Relaxed structures: B6C

In B6C, one C atom in 8 was replaced by Ga, Ge or As. All runs used one cell of 56 atoms, in which the atoms and the lattice relaxed.

B6C (R-3m), relaxed in r2SCAN+D3(BJ)-ATM:
{"group": "R-3m", "cell": {"a": 5.532, "c": 12.173}, "sites": [["B", "18h", 0.0133, 0.5067, 0.8074], ["B", "18h", 0.109, 0.5545, 0.0551], ["C", "6c", 0, 0, 0.1304]]}

Ga substituting for C in B6C (R-3m), 1 in 8, relaxed in r2SCAN:
{"group": "R3m", "cell": {"a": 11.099, "c": 12.28}, "sites": [["B", "9b", 0.0552, 0.1105, 0.6093], ["B", "9b", 0.0857, 0.1714, 0.852], ["B", "9b", 0.0865, 0.1729, 0.472], ["B", "9b", 0.1103, 0.2206, 0.7181], ["B", "9b", 0.1123, 0.0561, 0.3866], ["B", "9b", 0.1617, 0.0809, 0.1438], ["B", "9b", 0.1734, 0.0867, 0.5238], ["B", "9b", 0.2211, 0.4422, 0.9454], ["B", "18c", 0.0065, 0.2531, 0.1921], ["B", "18c", 0.0533, 0.2747, 0.9446], ["B", "18c", 0.0866, 0.412, 0.4706], ["B", "18c", 0.1124, 0.3883, 0.7209], ["C", "3a", 0, 0, 0.1206], ["C", "9b", 0.0015, 0.5007, 0.1275], ["C", "9b", 0.1671, 0.3341, 0.2024], ["Ga", "3a", 0, 0, 0.9679]]}

Ga substituting for C in B6C (R-3m), 1 in 8, relaxed in PBEsol:
{"group": "R3m", "cell": {"a": 11.075, "c": 12.253}, "sites": [["B", "9b", 0.0552, 0.1104, 0.609], ["B", "9b", 0.0846, 0.1693, 0.8515], ["B", "9b", 0.0864, 0.1728, 0.4716], ["B", "9b", 0.1105, 0.221, 0.7178], ["B", "9b", 0.1121, 0.0561, 0.3863], ["B", "9b", 0.1621, 0.0811, 0.1443], ["B", "9b", 0.1734, 0.0867, 0.5237], ["B", "9b", 0.2206, 0.4411, 0.9457], ["B", "18c", 0.0064, 0.2534, 0.1924], ["B", "18c", 0.0531, 0.2737, 0.9443], ["B", "18c", 0.0869, 0.4123, 0.4704], ["B", "18c", 0.1127, 0.3886, 0.721], ["C", "3a", 0, 0, 0.1227], ["C", "9b", 0.0015, 0.5008, 0.127], ["C", "9b", 0.1671, 0.3342, 0.2027], ["Ga", "3a", 0, 0, 0.9696]]}

Ga substituting for C in B6C (R-3m), 1 in 8, relaxed in r2SCAN+D3(BJ)-ATM:
{"group": "R3m", "cell": {"a": 11.076, "c": 12.248}, "sites": [["B", "9b", 0.0552, 0.1105, 0.6093], ["B", "9b", 0.0854, 0.1708, 0.8518], ["B", "9b", 0.0865, 0.1729, 0.4718], ["B", "9b", 0.1103, 0.2207, 0.718], ["B", "9b", 0.1123, 0.0561, 0.3865], ["B", "9b", 0.1618, 0.0809, 0.1439], ["B", "9b", 0.1734, 0.0867, 0.5238], ["B", "9b", 0.221, 0.442, 0.9456], ["B", "18c", 0.0064, 0.2531, 0.1922], ["B", "18c", 0.0532, 0.2744, 0.9446], ["B", "18c", 0.0867, 0.4121, 0.4705], ["B", "18c", 0.1125, 0.3884, 0.7209], ["C", "3a", 0, 0, 0.121], ["C", "9b", 0.0015, 0.5007, 0.1272], ["C", "9b", 0.1671, 0.3342, 0.2026], ["Ga", "3a", 0, 0, 0.9682]]}

Ge substituting for C in B6C (R-3m), 1 in 8, relaxed in r2SCAN:
{"group": "R3m", "cell": {"a": 11.138, "c": 12.228}, "sites": [["B", "9b", 0.055, 0.11, 0.6112], ["B", "9b", 0.0866, 0.1732, 0.4735], ["B", "9b", 0.0878, 0.1755, 0.8559], ["B", "9b", 0.11, 0.22, 0.7204], ["B", "9b", 0.1117, 0.0558, 0.3876], ["B", "9b", 0.1614, 0.0807, 0.1399], ["B", "9b", 0.1736, 0.0868, 0.525], ["B", "9b", 0.2192, 0.1096, 0.277], ["B", "18c", 0.0073, 0.252, 0.191], ["B", "18c", 0.0533, 0.4416, 0.6122], ["B", "18c", 0.0856, 0.4115, 0.4719], ["B", "18c", 0.1107, 0.3867, 0.7203], ["C", "3a", 0, 0, 0.1083], ["C", "9b", 0.0009, 0.5004, 0.1297], ["C", "9b", 0.1669, 0.3338, 0.2017], ["Ge", "3a", 0, 0, 0.9534]]}

Ge substituting for C in B6C (R-3m), 1 in 8, relaxed in PBEsol:
{"group": "R3m", "cell": {"a": 11.113, "c": 12.204}, "sites": [["B", "9b", 0.0548, 0.1097, 0.6109], ["B", "9b", 0.0866, 0.1731, 0.4731], ["B", "9b", 0.0872, 0.1744, 0.8549], ["B", "9b", 0.1103, 0.2207, 0.7197], ["B", "9b", 0.1115, 0.0558, 0.3874], ["B", "9b", 0.1619, 0.0809, 0.1409], ["B", "9b", 0.1735, 0.0868, 0.525], ["B", "9b", 0.2206, 0.1103, 0.2775], ["B", "18c", 0.0072, 0.2523, 0.1914], ["B", "18c", 0.0545, 0.4426, 0.612], ["B", "18c", 0.0857, 0.4115, 0.4714], ["B", "18c", 0.1113, 0.3872, 0.7204], ["C", "3a", 0, 0, 0.1112], ["C", "9b", 0.0011, 0.5005, 0.1288], ["C", "9b", 0.167, 0.334, 0.2023], ["Ge", "3a", 0, 0, 0.9562]]}

Ge substituting for C in B6C (R-3m), 1 in 8, relaxed in r2SCAN+D3(BJ)-ATM:
{"group": "R3m", "cell": {"a": 11.115, "c": 12.198}, "sites": [["B", "9b", 0.055, 0.1099, 0.6112], ["B", "9b", 0.0866, 0.1732, 0.4734], ["B", "9b", 0.0876, 0.1752, 0.8557], ["B", "9b", 0.1101, 0.2201, 0.7203], ["B", "9b", 0.1117, 0.0558, 0.3875], ["B", "9b", 0.1614, 0.0807, 0.1401], ["B", "9b", 0.1736, 0.0868, 0.5251], ["B", "9b", 0.2194, 0.1097, 0.2772], ["B", "18c", 0.0073, 0.252, 0.1911], ["B", "18c", 0.0535, 0.4417, 0.6123], ["B", "18c", 0.0856, 0.4116, 0.4718], ["B", "18c", 0.1108, 0.3868, 0.7202], ["C", "3a", 0, 0, 0.1087], ["C", "9b", 0.0009, 0.5004, 0.1294], ["C", "9b", 0.1669, 0.3339, 0.2019], ["Ge", "3a", 0, 0, 0.9537]]}

As substituting for C in B6C (R-3m), 1 in 8, relaxed in r2SCAN:
{"group": "R3m", "cell": {"a": 11.184, "c": 12.155}, "sites": [["As", "3a", 0, 0, 0.9334], ["B", "9b", 0.0557, 0.1114, 0.6125], ["B", "9b", 0.0868, 0.1736, 0.4745], ["B", "9b", 0.0893, 0.1787, 0.8622], ["B", "9b", 0.1101, 0.2202, 0.7236], ["B", "9b", 0.111, 0.0555, 0.3883], ["B", "9b", 0.1584, 0.0792, 0.1349], ["B", "9b", 0.1738, 0.0869, 0.526], ["B", "9b", 0.2134, 0.1067, 0.2743], ["B", "18c", 0.0078, 0.2504, 0.1902], ["B", "18c", 0.0454, 0.4383, 0.6132], ["B", "18c", 0.0847, 0.412, 0.4745], ["B", "18c", 0.1086, 0.386, 0.7193], ["C", "3a", 0, 0, 0.0955], ["C", "9b", 0.0006, 0.5003, 0.8669], ["C", "9b", 0.1669, 0.3338, 0.466]]}

As substituting for C in B6C (R-3m), 1 in 8, relaxed in PBEsol:
{"group": "R3m", "cell": {"a": 11.166, "c": 12.12}, "sites": [["As", "3a", 0, 0, 0.9346], ["B", "9b", 0.0554, 0.1108, 0.6125], ["B", "9b", 0.0868, 0.1737, 0.4743], ["B", "9b", 0.0892, 0.1784, 0.8618], ["B", "9b", 0.1104, 0.2208, 0.7234], ["B", "9b", 0.1105, 0.0553, 0.3884], ["B", "9b", 0.1584, 0.0792, 0.1352], ["B", "9b", 0.1738, 0.0869, 0.5262], ["B", "9b", 0.214, 0.107, 0.2743], ["B", "18c", 0.0079, 0.2505, 0.1904], ["B", "18c", 0.0456, 0.4388, 0.6132], ["B", "18c", 0.0847, 0.4119, 0.4742], ["B", "18c", 0.1092, 0.3863, 0.7193], ["C", "3a", 0, 0, 0.0961], ["C", "9b", 0.0004, 0.5002, 0.8674], ["C", "9b", 0.1669, 0.3337, 0.4655]]}

As substituting for C in B6C (R-3m), 1 in 8, relaxed in r2SCAN+D3(BJ)-ATM:
{"group": "R3m", "cell": {"a": 11.161, "c": 12.124}, "sites": [["As", "3a", 0, 0, 0.9336], ["B", "9b", 0.0557, 0.1113, 0.6126], ["B", "9b", 0.0868, 0.1736, 0.4744], ["B", "9b", 0.0893, 0.1786, 0.8621], ["B", "9b", 0.1101, 0.2203, 0.7236], ["B", "9b", 0.111, 0.0555, 0.3883], ["B", "9b", 0.1584, 0.0792, 0.1349], ["B", "9b", 0.1737, 0.0869, 0.5261], ["B", "9b", 0.2135, 0.1067, 0.2743], ["B", "18c", 0.0078, 0.2504, 0.1903], ["B", "18c", 0.0455, 0.4384, 0.6132], ["B", "18c", 0.0847, 0.412, 0.4744], ["B", "18c", 0.1086, 0.386, 0.7193], ["C", "3a", 0, 0, 0.0956], ["C", "9b", 0.0006, 0.5003, 0.8671], ["C", "9b", 0.1669, 0.3338, 0.4657]]}
